Relaxed structures: ZrSnSe2Te2

A uniaxial stress strained a sheet of ZrSnSe2Te2 along a shortest lattice vector. Positive strain is tensile. The atoms and the rest of the lattice relaxed, so that the only stress is the imposed one.

A sheet of ZrSnSe2Te2, relaxed in PBEsol (VASP):
6
Lattice="3.8043 0 0 0 6.9511 0 0 0 16.6858" pbc="T T F"
Te 1.902 1.194 6.505
Se 0 4.597 6.828
Sn 0 0 8.343
Zr 1.902 3.476 8.343
Se 0 2.354 9.858
Te 1.902 5.757 10.181

A sheet of ZrSnSe2Te2, +1.2% uniaxial strain along a shortest lattice vector, relaxed in PBEsol (VASP):
6
Lattice="3.8498 0 0 0 6.9228 0 0 0 16.6858" pbc="T T F"
Te 1.925 1.182 6.512
Se 0 4.566 6.833
Sn 0 0 8.343
Zr 1.925 3.461 8.343
Se 0 2.357 9.853
Te 1.925 5.741 10.174

A sheet of ZrSnSe2Te2, +2.4% uniaxial strain along a shortest lattice vector, relaxed in PBEsol (VASP):
6
Lattice="3.8954 0 0 0 6.8974 0 0 0 16.6858" pbc="T T F"
Te 1.948 1.168 6.518
Se 0 4.536 6.838
Sn 0 0 8.343
Zr 1.948 3.449 8.343
Se 0 2.361 9.848
Te 1.948 5.729 10.167

A sheet of ZrSnSe2Te2, +4.8% uniaxial strain along a shortest lattice vector, relaxed in PBEsol (VASP):
6
Lattice="3.9867 0 0 0 6.8416 0 0 0 16.6858" pbc="T T F"
Te 1.993 1.143 6.53
Se 0 4.475 6.847
Sn 0 0 8.343
Zr 1.993 3.421 8.343
Se 0 2.367 9.838
Te 1.993 5.699 10.156

A sheet of ZrSnSe2Te2, +4.8% uniaxial strain along a shortest lattice vector, other dimensions held, relaxed in PBEsol (VASP):
6
Lattice="3.9867 0 0 0 6.9515 0 0 0 16.6858" pbc="T T F"
Te 1.993 1.171 6.545
Se 0 4.558 6.866
Sn 0 0 8.343
Zr 1.993 3.476 8.343
Se 0 2.393 9.82
Te 1.993 5.781 10.141
